Crystal record: Cs3MnF5 (P4/mbm)

The starting structure is that of Cs3PdF5 (P4/mbm), with Pd replaced by Mn.

Method
VASP relaxed the atoms and the lattice in PBE+U, with PBE PAW potentials (F, Mn_pv, Cs_sv), a 520 eV cutoff, Gaussian smearing of 0.05 eV, U = 3.9 eV on Mn d and 3×3×3 k-points along the computed cell's own vectors. r2SCAN was run once at that geometry, with no U, from the same starting spins. The spins are collinear and spin–orbit coupling is left out, so no moment has an orbital part. An atom's moment is the part within a sphere round it, so the atoms' moments needn't add up to the cell's. In a test, such moments on V to Ni lay typically 0.2 to 0.4 μB from measured ordered moments. In a test, a search of spin orders like the one below ended with antiparallel spins for three in four known antiferromagnets, and with parallel ones for seven in eight ferromagnets.

Computing times, on virtual CPUs of a shared server
Method | k-points | Work | Runs | Total CPU time
PBE+U (VASP) | 3×3×3 | 1 cell of 18 atoms, relaxed | 3 | 36 min
r2SCAN (VASP) | 3×3×3 | 1 cell of 18 atoms, fixed geometry | 1 | 30 min
A total includes any relaxation, mostly from another method's geometry, and further runs for band edges, spin states, other properties or references, whose cells and meshes can differ.

A machine-learned potential finds that the relaxed structure, once disturbed, distorts and gains about 61 meV per atom or more. The PBE+U formation energy is against the pure elements, each relaxed by the same method but with no U on Mn. It includes the fitted corrections of Wang et al. (2021) that the Materials Project uses: −0.462 eV for each F and −1.668 eV for each Mn. In a test on known compounds, such values lay typically 0.05 eV per atom from measured enthalpies, and over 0.18 in one case of ten. It doesn't show whether the crystal is stable against other compounds.

Structure
The crystal is tetragonal (P4/mbm). Its 18-atom cell in extended XYZ format, in Å:
18
Lattice="7.9668 0 0 0 7.9668 0 0 0 6.9975" pbc="T T T"
F 0 0 3.499
F 3.983 3.983 3.499
F 1.034 5.018 1.403
F 6.932 2.949 5.595
F 6.932 2.949 1.403
F 5.018 6.932 1.403
F 5.018 6.932 5.595
F 1.034 5.018 5.595
F 2.949 1.034 5.595
F 2.949 1.034 1.403
Mn 3.983 0 0
Mn 0 3.983 0
Cs 5.402 1.419 3.499
Cs 2.565 6.548 3.499
Cs 1.419 2.565 3.499
Cs 6.548 5.402 3.499
Cs 0 0 0
Cs 3.983 3.983 0

Spin moments in μB, in the same order of atoms:
PBE+U: 0.00 0.00 0.03 0.03 0.03 0.03 0.03 0.03 0.03 0.03 4.61 4.61 0.00 0.00 0.00 0.00 0.00 0.00
r2SCAN: 0.00 0.00 0.04 0.04 0.04 0.04 0.04 0.04 0.04 0.04 4.52 4.52 0.00 0.00 0.00 0.00 0.00 0.00

Results
Net spin moment of the 18-atom cell: PBE+U gives 10.00 μB, r2SCAN gives 10.00 μB
Formation energy: PBE+U gives −2.854 eV/atom
Volume: PBE+U gives 24.67 Å³ per atom

In PBE+U the state given has parallel spins, and a gap at the computed k-points. Its spins started with sizes of 5 μB on Mn. The crystal was first relaxed from a start with parallel spins, and one other pattern of signs was then tried at that geometry. The first state is the one given. The other had antiparallel spins that cancel, and lay within 1 meV per atom of Mn of it, above or below. So small a difference leaves the true order open. The relaxation kept the symmetry of the atoms and their starting spins. Any distortions of under 0.02 Å were then averaged out.